Relaxed structures: Al7PSb6

In Al7PSb6, every Al atom was replaced by B, Ga or In. Each began in the structure of Al7PSb6, and the atoms and the lattice relaxed within its symmetry.

Al7PSb6 (I-4m2), relaxed in r2SCAN+SOC:
{"group": "I-4m2", "cell": {"a": 4.299, "c": 42.449}, "sites": [["Al", "2a", 0, 0, 0], ["Al", "4e", 0, 0, 0.1475], ["Al", "4e", 0, 0, 0.2791], ["Al", "4e", 0, 0, 0.4262], ["P", "2d", 0, 0.5, 0.75], ["Sb", "4f", 0, 0.5, 0.0369], ["Sb", "4f", 0, 0.5, 0.1843], ["Sb", "4f", 0, 0.5, 0.6106]]}

B7PSb6 (I-4m2), relaxed in PBEsol:
{"group": "I-4m2", "cell": {"a": 3.622, "c": 35.889}, "sites": [["B", "2a", 0, 0, 0], ["B", "4e", 0, 0, 0.1471], ["B", "4e", 0, 0, 0.2788], ["B", "4e", 0, 0, 0.4264], ["P", "2d", 0, 0.5, 0.75], ["Sb", "4f", 0, 0.5, 0.0368], ["Sb", "4f", 0, 0.5, 0.1839], ["Sb", "4f", 0, 0.5, 0.6104]]}

B7PSb6 (I-4m2), relaxed in r2SCAN+SOC:
{"group": "I-4m2", "cell": {"a": 3.639, "c": 36.099}, "sites": [["B", "2a", 0, 0, 0], ["B", "4e", 0, 0, 0.1469], ["B", "4e", 0, 0, 0.2792], ["B", "4e", 0, 0, 0.4265], ["P", "2d", 0, 0.5, 0.75], ["Sb", "4f", 0, 0.5, 0.0367], ["Sb", "4f", 0, 0.5, 0.1836], ["Sb", "4f", 0, 0.5, 0.6102]]}

Ga7PSb6 (I-4m2), relaxed in r2SCAN+SOC:
{"group": "I-4m2", "cell": {"a": 4.274, "c": 42.151}, "sites": [["Ga", "2a", 0, 0, 0], ["Ga", "4e", 0, 0, 0.1471], ["Ga", "4e", 0, 0, 0.2797], ["Ga", "4e", 0, 0, 0.4265], ["P", "2d", 0, 0.5, 0.75], ["Sb", "4f", 0, 0.5, 0.0368], ["Sb", "4f", 0, 0.5, 0.1836], ["Sb", "4f", 0, 0.5, 0.6103]]}

In7PSb6 (I-4m2), relaxed in r2SCAN+SOC:
{"group": "I-4m2", "cell": {"a": 4.582, "c": 45.005}, "sites": [["In", "2a", 0, 0, 0], ["In", "4e", 0, 0, 0.1471], ["In", "4e", 0, 0, 0.2797], ["In", "4e", 0, 0, 0.4264], ["P", "2d", 0, 0.5, 0.75], ["Sb", "4f", 0, 0.5, 0.0368], ["Sb", "4f", 0, 0.5, 0.1837], ["Sb", "4f", 0, 0.5, 0.6103]]}

Ga7PSb6 (I-4m2), held on the lattice of Al7PSb6, relaxed in r2SCAN+SOC:
{"group": "I-4m2", "cell": {"a": 4.299, "c": 42.454}, "sites": [["Ga", "2a", 0, 0, 0], ["Ga", "4e", 0, 0, 0.147], ["Ga", "4e", 0, 0, 0.2798], ["Ga", "4e", 0, 0, 0.4265], ["P", "2d", 0, 0.5, 0.75], ["Sb", "4f", 0, 0.5, 0.0368], ["Sb", "4f", 0, 0.5, 0.1836], ["Sb", "4f", 0, 0.5, 0.6103]]}
